Relaxed structures: Hf3ZrO8

The amount of Ta in Hf3ZrO8 was varied, by putting it in place of one Hf atom (site 1 of 2) in cells of 48 and 24 atoms. In each cell the atoms and the lattice relaxed.

Hf3ZrO8 (P-4m2), relaxed in r2SCAN (VASP):
{"group": "P-4m2", "cell": {"a": 3.571, "c": 10.374}, "sites": [["Hf", "1b", 0.5, 0.5, 0], ["Hf", "2e", 0, 0, 0.249], ["O", "2g", 0, 0.5, 0.0979], ["O", "2g", 0, 0.5, 0.3469], ["O", "2g", 0, 0.5, 0.6004], ["O", "2g", 0, 0.5, 0.8489], ["Zr", "1c", 0.5, 0.5, 0.5]]}

Ta substituting for Hf (site 1 of 2) in Hf3ZrO8 (P-4m2), 8.33% Ta, spin-polarized, relaxed in r2SCAN (VASP):
{"group": "I-4m2", "cell": {"a": 7.146, "c": 20.714}, "sites": [["Hf", "2b", 0, 0, 0.5], ["Hf", "4f", 0, 0.5, 0.001], ["Hf", "16j", 0.2496, 0.2504, 0.1244], ["O", "8i", 0, 0.2438, 0.952], ["O", "8i", 0, 0.2441, 0.4505], ["O", "8i", 0, 0.2491, 0.3262], ["O", "8i", 0, 0.2492, 0.8269], ["O", "8i", 0, 0.25, 0.6998], ["O", "8i", 0, 0.2501, 0.1995], ["O", "8i", 0, 0.2612, 0.5754], ["O", "8i", 0, 0.264, 0.0754], ["Ta", "2a", 0, 0, 0], ["Zr", "2c", 0, 0.5, 0.25], ["Zr", "2d", 0, 0.5, 0.75], ["Zr", "4e", 0, 0, 0.2498]]}

Ta substituting for Hf (site 1 of 2) in Hf3ZrO8 (P-4m2), 8.33% Ta, spin-polarized, relaxed in PBE (VASP):
{"group": "I-4m2", "cell": {"a": 7.197, "c": 20.926}, "sites": [["Hf", "2b", 0, 0, 0.5], ["Hf", "4f", 0, 0.5, 0.0011], ["Hf", "16j", 0.2496, 0.2504, 0.1245], ["O", "8i", 0, 0.2433, 0.9526], ["O", "8i", 0, 0.2441, 0.451], ["O", "8i", 0, 0.2483, 0.3267], ["O", "8i", 0, 0.2486, 0.8274], ["O", "8i", 0, 0.2502, 0.7007], ["O", "8i", 0, 0.2504, 0.2003], ["O", "8i", 0, 0.262, 0.5759], ["O", "8i", 0, 0.2641, 0.0759], ["Ta", "2a", 0, 0, 0], ["Zr", "2c", 0, 0.5, 0.25], ["Zr", "2d", 0, 0.5, 0.75], ["Zr", "4e", 0, 0, 0.2498]]}

Ta substituting for Hf (site 1 of 2) in Hf3ZrO8 (P-4m2), 16.7% Ta, spin-polarized, relaxed in r2SCAN (VASP):
{"group": "I-42m", "cell": {"a": 5.057, "c": 20.675}, "sites": [["Hf", "2b", 0, 0, 0.5], ["Hf", "8h", 0, 0.5, 0.1244], ["O", "8i", 0.2308, 0.2308, 0.5753], ["O", "8i", 0.241, 0.241, 0.9517], ["O", "8i", 0.249, 0.249, 0.1996], ["O", "8i", 0.2499, 0.2499, 0.3266], ["Ta", "2a", 0, 0, 0], ["Zr", "4e", 0, 0, 0.2505]]}

Ta substituting for Hf (site 1 of 2) in Hf3ZrO8 (P-4m2), 16.7% Ta, spin-polarized, relaxed in PBE (VASP):
{"group": "I-42m", "cell": {"a": 5.092, "c": 20.873}, "sites": [["Hf", "2b", 0, 0, 0.5], ["Hf", "8h", 0, 0.5, 0.1245], ["O", "8i", 0.2305, 0.2305, 0.5757], ["O", "8i", 0.2403, 0.2403, 0.9521], ["O", "8i", 0.2494, 0.2494, 0.2003], ["O", "8i", 0.2495, 0.2495, 0.827], ["Ta", "2a", 0, 0, 0], ["Zr", "4e", 0, 0, 0.2503]]}
